Relaxed structures: In2TeSe

Sheets with different numbers of layers were taken from layered In2TeSe, stacked as in the bulk. Each sheet stands free in vacuum, and its atoms and in-plane lattice relaxed.

In2TeSe (Cm), relaxed in r2SCAN+D3(BJ) (VASP):
{"group": "Cm", "cell": {"a": 17.654, "b": 4.178, "c": 13.028, "beta": 124.59}, "sites": [["In", "2a", 0.0292, 0.5, 0.3784], ["In", "2a", 0.171, 0.5, 0.3456], ["In", "2a", 0.1841, 0, 0.6941], ["In", "2a", 0.3293, 0, 0.6648], ["In", "2a", 0.3524, 0.5, 0.0334], ["In", "2a", 0.4917, 0.5, 0.9939], ["Se", "2a", 0.0699, 0.5, 0.6072], ["Se", "2a", 0.3432, 0.5, 0.5481], ["Se", "2a", 0.499, 0, 0.8709], ["Te", "2a", 0.1785, 0, 0.2051], ["Te", "2a", 0.2217, 0, 0.9355], ["Te", "2a", 0.3993, 0.5, 0.2808]]}

In2TeSe (Cm), relaxed in PBE+D3(BJ) (VASP):
{"group": "Cm", "cell": {"a": 17.267, "b": 4.189, "c": 12.909, "beta": 123.62}, "sites": [["In", "2a", 0.0277, 0.5, 0.3795], ["In", "2a", 0.1732, 0.5, 0.3458], ["In", "2a", 0.1823, 0, 0.6942], ["In", "2a", 0.3312, 0, 0.6635], ["In", "2a", 0.3502, 0.5, 0.0341], ["In", "2a", 0.4929, 0.5, 0.9933], ["Se", "2a", 0.0032, 0.5, 0.8698], ["Se", "2a", 0.0655, 0.5, 0.6089], ["Se", "2a", 0.3483, 0.5, 0.5465], ["Te", "2a", 0.1821, 0, 0.2035], ["Te", "2a", 0.2171, 0, 0.9363], ["Te", "2a", 0.3955, 0.5, 0.2825]]}

A sheet of In2TeSe (Cm), 2 layers, relaxed in r2SCAN+D3(BJ) (VASP):
24
Lattice="10.9995 -0.0051 0 -0.7917 4.1027 0 0 0 27.2205" pbc="T T F"
Te 2.341 0.452 6.338
Se 9.372 1.809 6.628
Se 5.566 3.202 6.552
In 3.227 2.75 7.736
In 7.039 1.358 7.811
In 10.145 4.085 7.807
In 3.229 2.751 10.513
In 6.979 1.347 10.601
In 10.19 4.094 10.594
Se 5.484 3.186 11.823
Te 2.424 0.468 11.953
Te 9.363 1.807 12.034
Te 0.809 2.284 15.172
Se 4.808 0.928 15.309
Se 7.842 3.641 15.381
In 2.495 0.481 16.554
In 9.382 1.81 16.59
In 5.505 3.19 16.553
In 2.474 0.477 19.328
In 5.46 3.181 19.345
In 9.437 1.821 19.377
Se 4.759 0.918 20.571
Te 0.866 2.295 20.767
Te 7.826 3.638 20.822

A sheet of In2TeSe (Cm), 2 layers, relaxed in PBE+D3(BJ) (VASP):
24
Lattice="11.0209 -0.0062 0 -0.7937 4.1128 0 0 0 27.2205" pbc="T T F"
Te 2.35 0.453 6.418
Se 5.585 3.211 6.623
Se 9.395 1.813 6.708
In 3.241 2.758 7.832
In 7.053 1.361 7.915
In 10.171 4.096 7.908
In 3.241 2.758 10.615
In 6.988 1.349 10.712
In 10.214 4.104 10.7
Se 5.494 3.193 11.963
Te 2.435 0.47 12.073
Te 9.382 1.811 12.154
Te 0.808 2.289 15.055
Se 4.812 0.929 15.171
Se 7.855 3.649 15.247
In 5.509 3.196 16.44
In 2.501 0.483 16.455
In 9.394 1.813 16.484
In 2.475 0.478 19.236
In 5.467 3.188 19.242
In 9.448 1.823 19.277
Se 4.769 0.92 20.5
Te 0.858 2.299 20.69
Te 7.836 3.645 20.743
